Li4IrAuIn2 (P-6m2)

This crystal was derived from Mg4IrPtIn2 (P-6m2) by replacing Pt by Au, then replacing Mg by Li.

How was it computed?
We optimised the atoms and lattice with plane-wave r2SCAN in our DFT code, keeping the symmetry. For comparison we relaxed it with PBEsol (our DFT code), the machine-learned potential PET-MAD-S 1.6 and mBEEF (VASP).

Computing times, on virtual CPUs of a shared AMD EPYC server
Method | k-points | One run
r2SCAN (our DFT code) | 10×10×5 | 50 s on 1 CPU
r2SCAN (VASP) | 10×10×5 | not given
PBEsol (our DFT code) | 10×10×5 | 30 s on 1 CPU
r2SCAN+SOC (our DFT code) | 10×10×5 | 97 s on 1 CPU
mBEEF (VASP) | 10×10×5 | not given
HSE06 (our DFT code) | 8×8×4 | 49 s on 4 CPUs
PET-MAD-S 1.6 | n/a | under 1 s on 1 CPU
One run is the wall time to compute the 8-atom cell from scratch, at fixed geometry with those k-points, plus any analysis of its bands, orbitals and charges, which differs between methods.

A machine-learned potential finds that this structure, once disturbed, distorts and gains at least 58 meV per atom. mBEEF is a meta-GGA that was fitted to molecules, solids and adsorption together. The density of states is a broadened average over interpolated bands, and can be 20% or more from the value at the Fermi level itself.

Where are the atoms?
The crystal is hexagonal (P-6m2). Its primitive cell in fractional coordinates:
a, b, c = 4.635, 4.635, 7.72 Å; α, β, γ = 90°, 90°, 120°
Li 0 0 0.3247
Li 0 0 0.6753
Li 0.3333 0.6667 0.1639
Li 0.3333 0.6667 0.8361
In 0.6667 0.3333 0
In 0.6667 0.3333 0.5
Ir 0 0 0
Au 0.3333 0.6667 0.5

What is known of its stability?
At 0 K, PET-MAD-S 1.6 finds a vibration that is very soft or unstable.

What does the calculation predict?
Property | r2SCAN | PBEsol | PET-MAD-S 1.6 | mBEEF
Formation energy (eV/atom) | −0.320 | −0.252 | −0.333 | −0.367
Volume per atom (Å³) | 17.95 | 17.66 | 17.96 | 17.52
Bulk modulus (GPa) | n/a | n/a | 57 | n/a
Density of states at E_F (states/eV per atom) | 0.37 | 0.40 | n/a | 0.37

It has no band gap in r2SCAN, and the states at the Fermi level are mainly In p and Ir d. It has none in HSE06 either. With 13×13×6 k-points in place of 10×10×5, r2SCAN gives a density of states at E_F of 0.33 states/eV per atom.